Relaxed structures: Ta4VB6

In Ta4VB6, a fraction x of the V atoms was replaced by Hf. Every composition used one cell of 22 atoms with 2 of these sites, and the atoms and the lattice relaxed.

Ta4VB6 (P2/m), relaxed in r2SCAN (VASP):
{"group": "P2/m", "cell": {"a": 3.112, "b": 3.256, "c": 11.356, "beta": 97.87}, "sites": [["B", "2m", 0.2733, 0, 0.5467], ["B", "2n", 0.0794, 0.5, 0.1585], ["B", "2n", 0.462, 0.5, 0.9243], ["Ta", "2m", 0.3875, 0, 0.7752], ["Ta", "2n", 0.1936, 0.5, 0.3869], ["V", "1a", 0, 0, 0]]}

Ta4VB6 (P2/m), relaxed in PBEsol (Quantum ESPRESSO):
{"group": "P2/m", "cell": {"a": 3.1, "b": 3.235, "c": 11.309, "beta": 97.87}, "sites": [["B", "2m", 0.2734, 0, 0.5468], ["B", "2n", 0.0794, 0.5, 0.1587], ["B", "2n", 0.462, 0.5, 0.924], ["Ta", "2m", 0.3874, 0, 0.7749], ["Ta", "2n", 0.1936, 0.5, 0.3869], ["V", "1a", 0, 0, 0]]}

Ta8HfVB12 (C2/m), relaxed in PBEsol (Quantum ESPRESSO):
{"group": "C2/m", "cell": {"a": 6.243, "b": 6.544, "c": 11.386, "beta": 97.88}, "sites": [["B", "4i", 0.1363, 0, 0.5464], ["B", "4i", 0.137, 0.5, 0.5459], ["B", "8j", 0.0408, 0.2525, 0.1634], ["B", "8j", 0.2304, 0.2501, 0.9215], ["Hf", "2a", 0, 0, 0], ["Ta", "4i", 0.1926, 0.5, 0.7713], ["Ta", "4i", 0.1933, 0, 0.7718], ["Ta", "8j", 0.0969, 0.2495, 0.3882], ["V", "2b", 0, 0.5, 0]]}

Ta4HfB6 (P2/m), relaxed in r2SCAN (VASP):
{"group": "P2/m", "cell": {"a": 3.157, "b": 3.323, "c": 11.499, "beta": 97.87}, "sites": [["B", "2m", 0.2734, 0, 0.5458], ["B", "2n", 0.0835, 0.5, 0.1664], ["B", "2n", 0.46, 0.5, 0.9193], ["Hf", "1a", 0, 0, 0], ["Ta", "2m", 0.3844, 0, 0.7693], ["Ta", "2n", 0.1944, 0.5, 0.3895]]}

Ta4HfB6 (P2/m), relaxed in PBEsol (Quantum ESPRESSO):
{"group": "P2/m", "cell": {"a": 3.145, "b": 3.305, "c": 11.451, "beta": 97.87}, "sites": [["B", "2m", 0.2733, 0, 0.5459], ["B", "2n", 0.0836, 0.5, 0.1669], ["B", "2n", 0.4598, 0.5, 0.9191], ["Hf", "1a", 0, 0, 0], ["Ta", "2m", 0.3842, 0, 0.7689], ["Ta", "2n", 0.1945, 0.5, 0.3894]]}
